Ga5Sn3 (P4/mmm)

Ga5Sn3 was modelled from In5Sn3 (P4/mmm) by replacing In by Ga.

Method
The geometry is from r2SCAN (our DFT code, 500 eV cutoff) under symmetry constraints. Values from the hybrid HSE06 (our DFT code), PBEsol (our DFT code) and the machine-learned potential PET-OMAD-S follow a separate relaxation.

Computing times, on virtual CPUs of a shared AMD EPYC server
Method | k-points | One run
r2SCAN (our DFT code) | 12×12×2 | 59 s on 1 CPU
r2SCAN (VASP) | 12×12×2 | not given
PBEsol (our DFT code) | 12×12×2 | 35 s on 1 CPU
r2SCAN (our DFT code, second run) | 12×12×2 | 52 s on 1 CPU
HSE06 (our DFT code) | 10×10×2 | 2.1 min on 6 CPUs
PET-OMAD-S | n/a | under 1 s on 1 CPU
One run is the wall time to compute the 8-atom cell from scratch, at fixed geometry with those k-points, plus any analysis of its bands, orbitals and charges, which differs between methods.

HSE06 tends to make a metal's bands too wide and its moments too large, so a GGA is often nearer to measurement. The density of states is a broadened average over interpolated bands, and can be 20% or more from the value at the Fermi level itself.

Structure
data_Ga5Sn3
_symmetry_space_group_name_H-M 'P4/mmm'
_symmetry_Int_Tables_number 123
_cell_length_a 3.299
_cell_length_b 3.299
_cell_length_c 15.787
_cell_angle_alpha 90
_cell_angle_beta 90
_cell_angle_gamma 90
loop_
_atom_site_label
_atom_site_fract_x
_atom_site_fract_y
_atom_site_fract_z
Ga1 0 0 0
Ga2 0 0 0.2642
Ga3 0.5 0.5 0.3663
Sn1 0 0 0.5
Sn2 0.5 0.5 0.1308

Properties
Property | r2SCAN | HSE06 | PBEsol | PET-OMAD-S
Formation energy (eV/atom) | 0.205 | 0.135 | 0.030 | 0.036
Volume per atom (Å³) | 21.47 | 22.20 | 21.05 | 21.12
Bulk modulus (GPa) | n/a | n/a | n/a | 53
Density of states at E_F (states/eV per atom) | 0.45 | 0.38 | 0.46 | n/a
Highest phonon at Γ (cm⁻¹) | n/a | 137 | 134 | 130

It has no band gap in r2SCAN, and the states at the Fermi level are mainly Ga p and Sn p. It has none in HSE06 either. Local-orbital optB88-vdW in the program CP2K disagrees on the volume per atom, giving 23.94 Å³. TM in the program VASP has no result, as its relaxation didn't settle in 14 steps.

Stability
At 0 K, PET-OMAD-S finds a vibration that is very soft or unstable. In r2SCAN it is unstable against its elements.